Relaxed structures: FeAgSi2

In FeAgSi2 at 6 GPa, every Ag atom was replaced by Cu or Cd. Each began in the structure of FeAgSi2, and the atoms and the lattice relaxed at 6 GPa within its symmetry.

FeCuSi2 (Pmn21), at 6 GPa, relaxed in PBEsol (VASP):
{"group": "Pmn2_1", "cell": {"a": 2.827, "b": 5.566, "c": 5.891}, "sites": [["Cu", "2a", 0, 0.7672, 0.8145], ["Fe", "2a", 0, 0.2464, 0.6849], ["Si", "2a", 0, 0.4491, 0.0582], ["Si", "2a", 0, 0.9188, 0.4425]]}

FeCdSi2 (Pmn21), at 6 GPa, relaxed in PBEsol (VASP):
{"group": "Pmn2_1", "cell": {"a": 2.729, "b": 8.043, "c": 5.527}, "sites": [["Cd", "2a", 0, 0.8808, 0.9017], ["Fe", "2a", 0, 0.3281, 0.6923], ["Si", "2a", 0, 0.5212, 0.9626], ["Si", "2a", 0, 0.8108, 0.4435]]}
